Relaxed structures: Ti3Pt3Ge2Si

In Ti3Pt3Ge2Si, every Ge atom was replaced by Sn or Pb. Each began in the structure of Ti3Pt3Ge2Si, and the atoms and the lattice relaxed within its symmetry.

Ti3Pt3Ge2Si (P3m1), relaxed in r2SCAN (our DFT code):
{"group": "P3m1", "cell": {"a": 4.185, "c": 10.261}, "sites": [["Ge", "1b", "1/3", "2/3", 0.5006], ["Ge", "1c", "2/3", "1/3", 0.1652], ["Pt", "1a", 0, 0, 0.5881], ["Pt", "1b", "1/3", "2/3", 0.2498], ["Pt", "1c", "2/3", "1/3", 0.9125], ["Si", "1a", 0, 0, 0.8336], ["Ti", "1a", 0, 0, 0.3345], ["Ti", "1b", "1/3", "2/3", 0.9982], ["Ti", "1c", "2/3", "1/3", 0.6674]]}

Ti3Pt3Ge2Si (P3m1), relaxed in PBEsol (our DFT code):
{"group": "P3m1", "cell": {"a": 4.166, "c": 10.213}, "sites": [["Ge", "1b", "1/3", "2/3", 0.5006], ["Ge", "1c", "2/3", "1/3", 0.1651], ["Pt", "1a", 0, 0, 0.5881], ["Pt", "1b", "1/3", "2/3", 0.2498], ["Pt", "1c", "2/3", "1/3", 0.9126], ["Si", "1a", 0, 0, 0.8337], ["Ti", "1a", 0, 0, 0.3345], ["Ti", "1b", "1/3", "2/3", 0.9982], ["Ti", "1c", "2/3", "1/3", 0.6674]]}

Ti3Pt3Ge2Si (P3m1), relaxed in SCAN+rVV10 (VASP):
{"group": "P3m1", "cell": {"a": 4.15, "c": 10.17}, "sites": [["Ge", "1b", "1/3", "2/3", 0.5015], ["Ge", "1c", "2/3", "1/3", 0.1652], ["Pt", "1a", 0, 0, 0.5875], ["Pt", "1b", "1/3", "2/3", 0.2499], ["Pt", "1c", "2/3", "1/3", 0.9128], ["Si", "1a", 0, 0, 0.8334], ["Ti", "1a", 0, 0, 0.3343], ["Ti", "1b", "1/3", "2/3", 0.9983], ["Ti", "1c", "2/3", "1/3", 0.667]]}

Ti3Pt3Sn2Si (P3m1), relaxed in PBEsol (our DFT code):
{"group": "P3m1", "cell": {"a": 4.27, "c": 10.54}, "sites": [["Pt", "1a", 0, 0, 0.5979], ["Pt", "1b", "1/3", "2/3", 0.2498], ["Pt", "1c", "2/3", "1/3", 0.9069], ["Si", "1a", 0, 0, 0.8337], ["Sn", "1b", "1/3", "2/3", 0.5023], ["Sn", "1c", "2/3", "1/3", 0.1607], ["Ti", "1a", 0, 0, 0.3359], ["Ti", "1b", "1/3", "2/3", 0.9904], ["Ti", "1c", "2/3", "1/3", 0.6724]]}

Ti3Pt3Sn2Si (P3m1), relaxed in SCAN+rVV10 (VASP):
{"group": "P3m1", "cell": {"a": 4.259, "c": 10.494}, "sites": [["Pt", "1a", 0, 0, 0.5972], ["Pt", "1b", "1/3", "2/3", 0.25], ["Pt", "1c", "2/3", "1/3", 0.907], ["Si", "1a", 0, 0, 0.8325], ["Sn", "1b", "1/3", "2/3", 0.5032], ["Sn", "1c", "2/3", "1/3", 0.1617], ["Ti", "1a", 0, 0, 0.337], ["Ti", "1b", "1/3", "2/3", 0.9894], ["Ti", "1c", "2/3", "1/3", 0.672]]}

Ti3Pt3Pb2Si (P3m1), relaxed in PBEsol (our DFT code):
{"group": "P3m1", "cell": {"a": 4.299, "c": 10.762}, "sites": [["Pb", "1b", "1/3", "2/3", 0.5025], ["Pb", "1c", "2/3", "1/3", 0.1563], ["Pt", "1a", 0, 0, 0.606], ["Pt", "1b", "1/3", "2/3", 0.2511], ["Pt", "1c", "2/3", "1/3", 0.9027], ["Si", "1a", 0, 0, 0.834], ["Ti", "1a", 0, 0, 0.3357], ["Ti", "1b", "1/3", "2/3", 0.9871], ["Ti", "1c", "2/3", "1/3", 0.6746]]}

Ti3Pt3Pb2Si (P3m1), relaxed in SCAN+rVV10 (VASP):
{"group": "P3m1", "cell": {"a": 4.28, "c": 10.689}, "sites": [["Pb", "1b", "1/3", "2/3", 0.5029], ["Pb", "1c", "2/3", "1/3", 0.1574], ["Pt", "1a", 0, 0, 0.6042], ["Pt", "1b", "1/3", "2/3", 0.2512], ["Pt", "1c", "2/3", "1/3", 0.9029], ["Si", "1a", 0, 0, 0.8322], ["Ti", "1a", 0, 0, 0.3376], ["Ti", "1b", "1/3", "2/3", 0.9882], ["Ti", "1c", "2/3", "1/3", 0.6734]]}

Ti3Pt3Pb2Si (P3m1), held on the lattice of Ti3Pt3Ge2Si, relaxed in r2SCAN (our DFT code):
{"group": "P3m1", "cell": {"a": 4.185, "c": 10.261}, "sites": [["Pb", "1b", "1/3", "2/3", 0.503], ["Pb", "1c", "2/3", "1/3", 0.1581], ["Pt", "1a", 0, 0, 0.6038], ["Pt", "1b", "1/3", "2/3", 0.2494], ["Pt", "1c", "2/3", "1/3", 0.9028], ["Si", "1a", 0, 0, 0.8367], ["Ti", "1a", 0, 0, 0.3368], ["Ti", "1b", "1/3", "2/3", 0.9881], ["Ti", "1c", "2/3", "1/3", 0.6713]]}

Ti3Pt3Pb2Si (P3m1), held on the lattice of Ti3Pt3Ge2Si, relaxed in PBEsol (our DFT code):
{"group": "P3m1", "cell": {"a": 4.166, "c": 10.213}, "sites": [["Pb", "1b", "1/3", "2/3", 0.5029], ["Pb", "1c", "2/3", "1/3", 0.1578], ["Pt", "1a", 0, 0, 0.604], ["Pt", "1b", "1/3", "2/3", 0.2494], ["Pt", "1c", "2/3", "1/3", 0.9025], ["Si", "1a", 0, 0, 0.8374], ["Ti", "1a", 0, 0, 0.3368], ["Ti", "1b", "1/3", "2/3", 0.9883], ["Ti", "1c", "2/3", "1/3", 0.6709]]}

Ti3Pt3Pb2Si (P3m1), held on the lattice of Ti3Pt3Ge2Si, relaxed in SCAN+rVV10 (VASP):
{"group": "P3m1", "cell": {"a": 4.151, "c": 10.165}, "sites": [["Pb", "1b", "1/3", "2/3", 0.5032], ["Pb", "1c", "2/3", "1/3", 0.1589], ["Pt", "1a", 0, 0, 0.6027], ["Pt", "1b", "1/3", "2/3", 0.2496], ["Pt", "1c", "2/3", "1/3", 0.9032], ["Si", "1a", 0, 0, 0.8359], ["Ti", "1a", 0, 0, 0.337], ["Ti", "1b", "1/3", "2/3", 0.9892], ["Ti", "1c", "2/3", "1/3", 0.6703]]}
